Relaxed structures: BaCl2

In BaCl2, a fraction x of the Ba atoms was replaced by Sr. Every composition used one cell of 9 atoms with 3 of these sites, and the atoms and the lattice relaxed.

BaCl2 (P-62m), relaxed in PBEsol (Quantum ESPRESSO):
{"group": "P-62m", "cell": {"a": 7.997, "c": 4.591}, "sites": [["Ba", "1b", 0, 0, 0.5], ["Ba", "2c", "1/3", "2/3", 0], ["Cl", "3f", 0, 0.2562, 0], ["Cl", "3g", 0, 0.5893, 0.5]]}

BaCl2 (P-62m), relaxed in PBE+D4 (CP2K):
{"group": "P-62m", "cell": {"a": 8.133, "c": 4.693}, "sites": [["Ba", "1b", 0, 0, 0.5], ["Ba", "2c", "1/3", "2/3", 0], ["Cl", "3f", 0, 0.2559, 0], ["Cl", "3g", 0, 0.5889, 0.5]]}

Ba2SrCl6 (P-62m), relaxed in PBE+D4 (CP2K):
{"group": "P-62m", "cell": {"a": 8.058, "c": 4.516}, "sites": [["Ba", "2c", "1/3", "2/3", 0], ["Cl", "3f", 0, 0.2473, 0], ["Cl", "3g", 0, 0.5943, 0.5], ["Sr", "1b", 0, 0, 0.5]]}

BaSr2Cl6 (P-6), relaxed in PBE+D4 (CP2K):
{"group": "P-6", "cell": {"a": 7.895, "c": 4.486}, "sites": [["Ba", "1e", "2/3", "1/3", 0], ["Cl", "3j", 0.0119, 0.2578, 0], ["Cl", "3k", 0.0095, 0.5966, 0.5], ["Sr", "1b", 0, 0, 0.5], ["Sr", "1c", "1/3", "2/3", 0]]}

SrCl2 (P-62m), relaxed in PBEsol (Quantum ESPRESSO):
{"group": "P-62m", "cell": {"a": 7.635, "c": 4.376}, "sites": [["Cl", "3f", 0, 0.2569, 0], ["Cl", "3g", 0, 0.5914, 0.5], ["Sr", "1b", 0, 0, 0.5], ["Sr", "2c", "1/3", "2/3", 0]]}
